Relaxed structures: MoSSe

In MoSSe, one S atom in 8 was replaced by P, Br or Te. All runs used one cell of 24 atoms, in which the atoms and the lattice relaxed.

P substituting for S in MoSSe (P-3m1), 1 in 8, relaxed in PBE+D3(BJ) (GPAW):
{"group": "P3m1", "cell": {"a": 6.439, "c": 12.23}, "sites": [["Mo", "1a", 0, 0, 0.2384], ["Mo", "1c", "2/3", "1/3", 0.7632], ["Mo", "3d", 0.0002, 0.5001, 0.237], ["Mo", "3d", 0.1669, 0.3338, 0.7628], ["P", "1a", 0, 0, 0.8878], ["S", "1c", "2/3", "1/3", 0.1129], ["S", "3d", 0.0005, 0.5002, 0.8864], ["S", "3d", 0.1653, 0.3307, 0.1128], ["Se", "1a", 0, 0, 0.6238], ["Se", "1c", "2/3", "1/3", 0.3767], ["Se", "3d", 0.1671, 0.3341, 0.3773], ["Se", "3d", 0.5011, 0.0022, 0.6228]]}

Br substituting for S in MoSSe (P-3m1), 1 in 8, spin-polarized, relaxed in PBE+D3(BJ) (GPAW):
{"group": "P3m1", "cell": {"a": 6.431, "c": 12.47}, "sites": [["Br", "1a", 0, 0, 0.9002], ["Mo", "1a", 0, 0, 0.2413], ["Mo", "1c", "2/3", "1/3", 0.7563], ["Mo", "3d", 0.1703, 0.3406, 0.7568], ["Mo", "3d", 0.5002, 0.0004, 0.2416], ["S", "1c", "2/3", "1/3", 0.1185], ["S", "3d", 0.1672, 0.3345, 0.1189], ["S", "3d", 0.5004, 0.0009, 0.8798], ["Se", "1a", 0, 0, 0.6225], ["Se", "1c", "2/3", "1/3", 0.3789], ["Se", "3d", 0.0013, 0.5007, 0.6182], ["Se", "3d", 0.1665, 0.333, 0.3788]]}

Te substituting for S in MoSSe (P-3m1), 1 in 8, relaxed in PBE+D3(BJ) (GPAW):
{"group": "P3m1", "cell": {"a": 6.457, "c": 12.597}, "sites": [["Mo", "1a", 0, 0, 0.2435], ["Mo", "1c", "2/3", "1/3", 0.7537], ["Mo", "3d", 0.1697, 0.3394, 0.7531], ["Mo", "3d", 0.5003, 0.0005, 0.2441], ["S", "1c", "2/3", "1/3", 0.1221], ["S", "3d", 0.1676, 0.3352, 0.123], ["S", "3d", 0.5001, 0.0002, 0.8749], ["Se", "1a", 0, 0, 0.6221], ["Se", "1c", "2/3", "1/3", 0.3794], ["Se", "3d", 0.1664, 0.3328, 0.3791], ["Se", "3d", 0.5009, 0.0017, 0.6174], ["Te", "1a", 0, 0, 0.9044]]}
